LiInAg6O4 (R-3m)

LiInAg6O4 was built from Cu2O (Pn-3m) by replacing 75% of the Cu by Ag in an ordered pattern, then replacing Cu by Li, then replacing 50% of the Li by In in an ordered pattern.

The geometry is from PBE (our DFT code, 420 eV cutoff) under symmetry constraints. Single-point runs followed with the hybrid HSE06@PBE (GPAW). Values from the machine-learned potential MACE-MPA-0 and r2SCAN (our DFT code) follow a separate relaxation.

Computing times, on virtual CPUs of a shared Intel Xeon (Granite Rapids) server
Method | k-points | One run
PBE (our DFT code) | 6×6×6 | 1.7 min on 1 CPU
r2SCAN (our DFT code) | 6×6×6 | 71 s on 1 CPU
HSE06@PBE (GPAW) | 3×3×3 | not given
MACE-MPA-0 | n/a | under 1 s on 1 CPU
One run is the wall time to compute the 12-atom cell from scratch, at fixed geometry with those k-points, plus any analysis of its bands, orbitals and charges, which differs between methods.

A machine-learned potential finds that this structure, once disturbed, distorts and gains at least 25 meV per atom.

The crystal is trigonal, R-3m (No. 166, hexagonal axes), with a = 6.814 Å, c = 16.686 Å. Its sites are O 6c (0, 0, 0.1335), 6c (0, 0, 0.3863); Ag 9d (0, 1/2, 1/2), 9e (0, 1/2, 0); In 3a (0, 0, 0); Li 3b (0, 0, 1/2).

Property | PBE | HSE06@PBE | MACE-MPA-0 | r2SCAN
Band gap (eV) | 0.68 | 1.35 | n/a | 0.77
Formation energy (eV/atom) | −0.341 | n/a | −0.409 | −0.387
Volume per atom (Å³) | 18.64 | n/a | 18.63 | 17.99
Bulk modulus (GPa) | 61 | n/a | 50 | n/a
Harmonic-mean electron mass (m_e) | 0.334 | n/a | n/a | 0.321
Harmonic-mean hole mass (m_e) | 0.62 | n/a | n/a | 0.75
Shear modulus (GPa) | 3 | n/a | 3 | n/a

In PBE the gap is direct in this ordered cell; the valence edge is mainly O p, In s and Ag d.

At 0 K, PBE finds it unstable, with imaginary vibration at the zone centre (down to 58i cm⁻¹).